Relaxed structures: TiSe2

In a sheet of TiSe2, every Ti atom was replaced by V, Zr, Hf or Ta. Each began in the structure of TiSe2, and the atoms and the in-plane lattice relaxed within its symmetry.

A sheet of TiSe2, relaxed in WC (SIESTA):
3
Lattice="3.5237 0 0 -1.7618 3.0516 0 0 0 16.0945" pbc="T T F"
Se 1.762 1.017 6.494
Ti 0 0 8.047
Se 0 2.034 9.601

A sheet of VSe2, spin-polarized, relaxed in r2SCAN (VASP):
3
Lattice="3.4162 0 0 -1.7081 2.9585 0 0 0 16.0799" pbc="T T F"
Se 1.708 0.986 6.506
V 0 0 8.04
Se 0 1.972 9.574

A sheet of VSe2, spin-polarized, relaxed in WC (SIESTA):
3
Lattice="3.3428 0 0 -1.6714 2.895 0 0 0 16.0799" pbc="T T F"
Se 1.671 0.965 6.455
V 0 0 8.04
Se 0 1.93 9.625

A sheet of ZrSe2, relaxed in r2SCAN (VASP):
3
Lattice="3.8119 0 0 -1.9059 3.3012 0 0 0 16.2504" pbc="T T F"
Se 1.906 1.1 6.565
Zr 0 0 8.125
Se 0 2.201 9.685

A sheet of ZrSe2, relaxed in WC (SIESTA):
3
Lattice="3.7674 0 0 -1.8837 3.2627 0 0 0 16.2504" pbc="T T F"
Se 1.884 1.088 6.541
Zr 0 0 8.125
Se 0 2.175 9.709

A sheet of HfSe2, relaxed in r2SCAN (VASP):
3
Lattice="3.7675 0 0 -1.8838 3.2628 0 0 0 16.2382" pbc="T T F"
Se 1.884 1.088 6.571
Hf 0 0 8.119
Se 0 2.175 9.667

A sheet of HfSe2, relaxed in WC (SIESTA):
3
Lattice="3.739 0 0 -1.8695 3.2381 0 0 0 16.2382" pbc="T T F"
Se 1.869 1.079 6.549
Hf 0 0 8.119
Se 0 2.159 9.689

A sheet of TaSe2, relaxed in WC (SIESTA):
3
Lattice="3.4807 0 0 -1.7404 3.0144 0 0 0 16.2017" pbc="T T F"
Se 1.74 1.005 6.442
Ta 0 0 8.101
Se 0 2.01 9.76

A sheet of HfSe2, held on the lattice of TiSe2, relaxed in r2SCAN (VASP):
3
Lattice="3.5586 0 0 -1.7793 3.0818 0 0 0 16.0945" pbc="T T F"
Se 1.779 1.027 6.412
Hf 0 0 8.047
Se 0 2.055 9.683

A sheet of HfSe2, held on the lattice of TiSe2, relaxed in PBEsol (GPAW):
3
Lattice="3.4608 0 0 -1.7304 2.9971 0 0 0 16.0945" pbc="T T F"
Se 1.73 0.999 6.354
Hf 0 0 8.047
Se 0 1.998 9.741

A sheet of HfSe2, held on the lattice of TiSe2, relaxed in WC (SIESTA):
3
Lattice="3.5231 0 0 -1.7615 3.0511 0 0 0 16.0945" pbc="T T F"
Se 1.762 1.017 6.381
Hf 0 0 8.047
Se 0 2.034 9.713
